Relaxed structures: TiOsIrAl

In TiOsIrAl, every Ti atom was replaced by Zr or Hf. Each began in the structure of TiOsIrAl, and the atoms and the lattice relaxed within its symmetry.

TiOsIrAl (F-43m), relaxed in vdW-DF (SIESTA):
{"group": "F-43m", "cell": {"a": 6.179}, "sites": [["Al", "4b", 0, 0, 0.5], ["Ir", "4d", 0.25, 0.25, 0.75], ["Os", "4c", 0.25, 0.25, 0.25], ["Ti", "4a", 0, 0, 0]]}

ZrOsIrAl (F-43m), relaxed in vdW-DF (SIESTA):
{"group": "F-43m", "cell": {"a": 6.403}, "sites": [["Al", "4b", 0, 0, 0.5], ["Ir", "4d", 0.25, 0.25, 0.75], ["Os", "4c", 0.25, 0.25, 0.25], ["Zr", "4a", 0, 0, 0]]}

HfOsIrAl (F-43m), relaxed in vdW-DF (SIESTA):
{"group": "F-43m", "cell": {"a": 6.371}, "sites": [["Al", "4b", 0, 0, 0.5], ["Hf", "4a", 0, 0, 0], ["Ir", "4d", 0.25, 0.25, 0.75], ["Os", "4c", 0.25, 0.25, 0.25]]}

ZrOsIrAl (F-43m), held on the lattice of TiOsIrAl, relaxed in r2SCAN (VASP):
{"group": "F-43m", "cell": {"a": 6.081}, "sites": [["Al", "4b", 0, 0, 0.5], ["Ir", "4d", 0.25, 0.25, 0.75], ["Os", "4c", 0.25, 0.25, 0.25], ["Zr", "4a", 0, 0, 0]]}

ZrOsIrAl (F-43m), held on the lattice of TiOsIrAl, relaxed in PBEsol (Quantum ESPRESSO):
{"group": "F-43m", "cell": {"a": 6.054}, "sites": [["Al", "4b", 0, 0, 0.5], ["Ir", "4d", 0.25, 0.25, 0.75], ["Os", "4c", 0.25, 0.25, 0.25], ["Zr", "4a", 0, 0, 0]]}

ZrOsIrAl (F-43m), held on the lattice of TiOsIrAl, relaxed in vdW-DF (SIESTA):
{"group": "F-43m", "cell": {"a": 6.179}, "sites": [["Al", "4b", 0, 0, 0.5], ["Ir", "4d", 0.25, 0.25, 0.75], ["Os", "4c", 0.25, 0.25, 0.25], ["Zr", "4a", 0, 0, 0]]}
